Relaxed structures: ZrReSi

In ZrReSi, one Zr atom in 9 was replaced by Sc, Ti or Hf. All runs used one cell of 27 atoms, in which the atoms and the lattice relaxed.

ZrReSi (P31m), relaxed in r2SCAN:
{"group": "P31m", "cell": {"a": 6.976, "c": 3.419}, "sites": [["Re", "3c", 0, 0.2541, 0.0001], ["Si", "1a", 0, 0, 0.5001], ["Si", "2b", "1/3", "2/3", 0.9999], ["Zr", "3c", 0, 0.5968, 0.5]]}

ZrReSi (P31m), relaxed in PBEsol:
{"group": "P31m", "cell": {"a": 6.94, "c": 3.397}, "sites": [["Re", "3c", 0, 0.7455, 0.9999], ["Si", "1a", 0, 0, 0.4999], ["Si", "2b", "1/3", "2/3", 0.0001], ["Zr", "3c", 0, 0.4035, 0.5]]}

Sc substituting for Zr in ZrReSi (P31m), 1 in 9, relaxed in r2SCAN:
27
Lattice="6.9662 0 3.4204 -3.4832 6.0392 3.4205 -3.4832 -6.0392 3.4205" pbc="T T T"
Zr -1.398 -2.433 1.71
Si 0.021 0 1.709
Sc 2.791 0 1.711
Zr -1.398 2.433 1.71
Re -2.599 -4.498 3.414
Si -0.008 -4.039 3.434
Si 3.483 -2 3.409
Re 0.88 -1.542 3.426
Re -1.771 0 3.416
Re 5.2 0 3.431
Re 0.88 1.542 3.426
Si 3.483 2 3.409
Si -0.008 4.039 3.434
Re -2.599 4.498 3.414
Zr 2.093 -3.603 5.128
Zr -1.413 -2.428 5.133
Zr -4.161 0 5.141
Si -0.001 0 5.133
Zr 2.807 0 5.119
Zr -1.413 2.428 5.133
Zr 2.093 3.603 5.128
Si 3.482 -2.008 6.84
Re 0.889 -1.537 6.842
Re -1.769 0 6.835
Re 0.889 1.537 6.842
Si 3.482 2.008 6.84
Si -0.005 0 8.551

Sc substituting for Zr in ZrReSi (P31m), 1 in 9, relaxed in PBEsol:
27
Lattice="6.9309 0 3.3968 -3.4655 6.008 3.3969 -3.4655 -6.008 3.3969" pbc="T T T"
Zr -1.393 -2.423 1.698
Si 0.02 0 1.697
Sc 2.781 0 1.699
Zr -1.393 2.423 1.698
Re -2.584 -4.472 3.391
Si -0.008 -4.019 3.413
Re 0.878 -1.537 3.402
Re -1.764 0 3.392
Re 5.171 0 3.407
Re 0.878 1.537 3.402
Si -0.008 4.019 3.413
Re -2.584 4.472 3.391
Zr 2.08 -3.581 5.093
Zr -1.407 -2.418 5.098
Zr -4.136 0 5.105
Si -0.001 0 5.098
Zr 2.796 0 5.084
Zr -1.407 2.418 5.098
Zr 2.08 3.581 5.093
Si 0 -4.019 6.779
Si 3.465 -1.998 6.793
Re 0.886 -1.531 6.795
Re -1.763 0 6.79
Re 0.886 1.531 6.795
Si 3.465 1.998 6.793
Si 0 4.019 6.779
Si -0.005 0 8.492

Ti substituting for Zr in ZrReSi (P31m), 1 in 9, relaxed in r2SCAN:
27
Lattice="6.9527 0 3.3994 -3.4762 6.0267 3.3991 -3.4762 -6.0267 3.3991" pbc="T T T"
Zr -1.401 -2.434 1.699
Si 0.019 0 1.696
Ti 2.788 0 1.699
Zr -1.401 2.434 1.699
Re -2.578 -4.501 3.416
Si -3.476 -2.003 3.399
Re 0.897 -1.527 3.387
Re -1.765 0 3.395
Re 5.174 0 3.373
Re 0.897 1.527 3.387
Si -3.476 2.003 3.399
Re -2.578 4.501 3.416
Si -0.018 -4.048 3.453
Si -0.018 4.048 3.453
Zr 2.096 -3.581 5.088
Zr -1.418 -2.418 5.111
Zr -4.148 0 5.114
Si -0.005 0 5.099
Zr 2.803 0 5.083
Zr -1.418 2.418 5.111
Zr 2.096 3.581 5.088
Si -0.002 -4.058 6.745
Si -0.002 4.058 6.745
Re 0.883 -1.533 6.793
Re -1.787 0 6.829
Re 0.883 1.533 6.793
Si 0.007 0 8.501

Ti substituting for Zr in ZrReSi (P31m), 1 in 9, relaxed in PBEsol:
27
Lattice="6.9197 0 3.3773 -3.4597 5.9962 3.3769 -3.4597 -5.9962 3.3769" pbc="T T T"
Zr -1.396 -2.424 1.687
Si 0.017 0 1.685
Ti 2.779 0 1.688
Zr -1.396 2.424 1.687
Re -2.565 -4.474 3.394
Si -0.017 -4.025 3.431
Si -3.46 -1.992 3.377
Re 0.893 -1.522 3.365
Re -1.76 0 3.372
Re 5.147 0 3.351
Re 0.893 1.522 3.365
Si -3.46 1.992 3.377
Si -0.017 4.025 3.431
Re -2.565 4.474 3.394
Zr 2.791 0 5.049
Zr 2.085 -3.562 5.055
Zr -1.412 -2.407 5.077
Zr -4.126 0 5.082
Si -0.006 0 5.066
Zr -1.412 2.407 5.077
Zr 2.085 3.562 5.055
Si -0.001 -4.036 6.701
Re 0.881 -1.528 6.749
Re 0.881 1.528 6.749
Si -0.001 4.036 6.701
Re -1.78 0 6.785
Si 0.009 0 8.446

Hf substituting for Zr in ZrReSi (P31m), 1 in 9, relaxed in r2SCAN:
27
Lattice="6.97 0 3.4148 -3.485 6.0395 3.4148 -3.485 -6.0395 3.4148" pbc="T T T"
Zr -1.405 -2.437 1.707
Si -0.001 0 1.705
Hf 2.801 0 1.708
Zr -1.405 2.437 1.707
Re -2.596 -4.506 3.419
Si -0.002 -4.031 3.424
Si -3.485 -2.011 3.415
Re 0.889 -1.533 3.41
Re -1.77 0 3.414
Re 5.195 0 3.407
Re 0.889 1.533 3.41
Si -3.485 2.011 3.415
Si -0.002 4.031 3.424
Re -2.596 4.506 3.419
Zr 2.084 -3.601 5.12
Zr -1.407 -2.433 5.124
Zr -4.158 0 5.127
Si -0.001 0 5.123
Zr 2.811 0 5.117
Zr -1.407 2.433 5.124
Zr 2.084 3.601 5.12
Si 0 -4.032 6.821
Re 0.886 -1.534 6.829
Re -1.776 0 6.838
Re 0.886 1.534 6.829
Si 0 4.032 6.821
Si 0.002 0 8.537

Hf substituting for Zr in ZrReSi (P31m), 1 in 9, relaxed in PBEsol:
27
Lattice="6.9354 0 3.3932 -3.4677 6.0091 3.3931 -3.4677 -6.0091 3.3931" pbc="T T T"
Zr -1.399 -2.427 1.696
Si -0.002 0 1.695
Hf 2.79 0 1.697
Zr -1.399 2.427 1.696
Re -2.582 -4.481 3.397
Si -0.002 -4.009 3.401
Si -3.467 -2.001 3.394
Re 0.886 -1.527 3.389
Re -1.765 0 3.393
Re 5.167 0 3.386
Re 0.886 1.527 3.389
Si -3.467 2.001 3.394
Si -0.002 4.009 3.401
Re -2.582 4.481 3.397
Zr 2.072 -3.581 5.088
Zr -1.401 -2.423 5.091
Zr -4.136 0 5.094
Si -0.001 0 5.09
Zr 2.799 0 5.085
Zr -1.401 2.423 5.091
Zr 2.072 3.581 5.088
Si 0.001 -4.011 6.78
Re 0.883 -1.529 6.786
Re -1.77 0 6.794
Re 0.883 1.529 6.786
Si 0.001 4.011 6.78
Si 0.002 0 8.484
